Relaxed structures: Mg2PdAu8

Films of Mg2PdAu8 with (001) faces were cut to different thicknesses. Each has the bulk's composition, and bare surfaces. Indices refer to the conventional cell of the ordered crystal (C2/m). The in-plane lattice was held at the bulk's, and all atoms relaxed.

Mg2PdAu8 (C2/m), relaxed in PBEsol:
{"group": "C2/m", "cell": {"a": 14.657, "b": 4.03, "c": 6.459, "beta": 105.86}, "sites": [["Au", "4i", 0.0458, 0.5, 0.7382], ["Au", "4i", 0.0883, 0, 0.4466], ["Au", "4i", 0.1811, 0, 0.9075], ["Au", "4i", 0.2299, 0.5, 0.637], ["Mg", "4i", 0.1338, 0.5, 0.1794], ["Pd", "2a", 0, 0, 0]]}

The (001) surface of Mg2PdAu8 (C2/m), 6.2 Å film, relaxed in r2SCAN:
11
Lattice="4.0622 0 0 -2.0311 7.3922 0 0 0 18.5484" pbc="T T F"
Au 2.031 4.986 6.64
Au 2.031 2.272 7.029
Au 0 6.77 7.663
Mg 0 3.89 8.116
Au 0 1.068 8.582
Pd 2.031 5.599 9.274
Au 2.031 2.737 9.966
Mg 0 7.307 10.433
Au 0 4.427 10.885
Au 0 1.533 11.52
Au 2.031 6.211 11.908

The (001) surface of Mg2PdAu8 (C2/m), 6.2 Å film, relaxed in PBEsol:
11
Lattice="4.0304 0 0 -2.0152 7.328 0 0 0 18.5484" pbc="T T F"
Au 2.015 4.952 6.655
Au 2.015 2.243 7.06
Au 0 6.717 7.646
Mg 0 3.861 8.14
Au 0 1.047 8.6
Pd 2.015 5.55 9.274
Au 2.015 2.725 9.949
Mg 0 7.239 10.408
Au 0 4.383 10.902
Au 0 1.529 11.489
Au 2.015 6.148 11.893

The (001) surface of Mg2PdAu8 (C2/m), 12.4 Å film, relaxed in r2SCAN:
22
Lattice="4.0622 0 0 -2.0311 7.3922 0 0 0 24.755" pbc="T T F"
Au 2.031 5.001 6.63
Au 2.031 2.266 7.01
Au 0 6.79 7.56
Mg 0 3.9 8.083
Au 0 1.051 8.621
Pd 2.031 5.66 9.259
Au 2.031 2.74 9.871
Mg 0 7.264 10.355
Au 0 4.463 10.835
Au 0 1.538 11.526
Au 2.031 6.097 12.021
Au 2.031 3.306 12.734
Au 2.031 0.474 13.229
Au 0 4.94 13.92
Mg 0 2.14 14.4
Au 2.031 6.664 14.884
Pd 2.031 3.743 15.496
Au 2.031 0.96 16.134
Mg 0 5.503 16.672
Au 0 2.613 17.195
Au 2.031 7.138 17.745
Au 2.031 4.403 18.125

The (001) surface of Mg2PdAu8 (C2/m), 12.4 Å film, relaxed in PBEsol:
22
Lattice="4.0304 0 0 -2.0152 7.328 0 0 0 24.755" pbc="T T F"
Au 2.015 4.971 6.67
Au 2.015 2.243 7.06
Au 0 6.734 7.588
Mg 0 3.873 8.131
Au 0 1.037 8.644
Pd 2.015 5.602 9.287
Au 2.015 2.717 9.885
Mg 0 7.2 10.37
Au 0 4.415 10.877
Au 0 1.534 11.531
Au 2.015 6.048 12.034
Au 2.015 3.274 12.721
Au 2.015 0.46 13.224
Au 0 4.907 13.878
Mg 0 2.122 14.385
Au 2.015 6.605 14.87
Pd 2.015 3.72 15.468
Au 2.015 0.957 16.111
Mg 0 5.449 16.624
Au 0 2.589 17.167
Au 2.015 7.079 17.695
Au 2.015 4.351 18.085

The (001) surface of Mg2PdAu8 (C2/m), 18.6 Å film, relaxed in r2SCAN:
33
Lattice="4.0622 0 0 -2.0311 7.3922 0 0 0 30.9616" pbc="T T F"
Au 2.031 5.033 6.605
Au 2.031 2.29 6.977
Au 0 6.814 7.531
Mg 0 3.924 8.05
Au 0 1.072 8.59
Pd 2.031 5.685 9.237
Au 2.031 2.751 9.832
Mg 0 7.277 10.328
Au 0 4.476 10.795
Au 0 1.555 11.493
Au 2.031 6.116 12.005
Au 2.031 3.313 12.697
Au 2.031 0.476 13.204
Au 0 4.944 13.852
Mg 0 2.149 14.357
Au 2.031 6.645 14.902
Pd 2.031 3.805 15.481
Au 2.031 0.965 16.059
Mg 0 5.462 16.604
Au 0 2.667 17.11
Au 2.031 7.135 17.757
Au 2.031 4.297 18.264
Au 2.031 1.494 18.957
Au 0 6.055 19.468
Au 0 3.134 20.166
Mg 0 0.333 20.633
Au 2.031 4.859 21.129
Pd 2.031 1.925 21.724
Au 0 6.538 22.372
Mg 0 3.686 22.912
Au 0 0.796 23.431
Au 2.031 5.32 23.985
Au 2.031 2.578 24.356

The (001) surface of Mg2PdAu8 (C2/m), 18.6 Å film, relaxed in PBEsol:
33
Lattice="4.0304 0 0 -2.0152 7.328 0 0 0 30.9616" pbc="T T F"
Au 2.015 5.015 6.67
Au 2.015 2.28 7.051
Au 0 6.772 7.581
Mg 0 3.909 8.123
Au 0 1.069 8.637
Pd 2.015 5.636 9.287
Au 2.015 2.74 9.874
Mg 0 7.224 10.365
Au 0 4.437 10.862
Au 0 1.556 11.522
Au 2.015 6.068 12.04
Au 2.015 3.288 12.71
Au 2.015 0.469 13.22
Au 0 4.913 13.848
Mg 0 2.133 14.367
Au 2.015 6.592 14.9
Pd 2.015 3.772 15.481
Au 2.015 0.952 16.061
Mg 0 5.412 16.595
Au 0 2.632 17.113
Au 2.015 7.076 17.742
Au 2.015 4.257 18.252
Au 2.015 1.476 18.922
Au 0 5.988 19.44
Au 0 3.108 20.1
Mg 0 0.32 20.596
Au 2.015 4.805 21.088
Pd 2.015 1.908 21.674
Au 0 6.475 22.324
Mg 0 3.635 22.839
Au 0 0.772 23.381
Au 2.015 5.265 23.911
Au 2.015 2.529 24.292
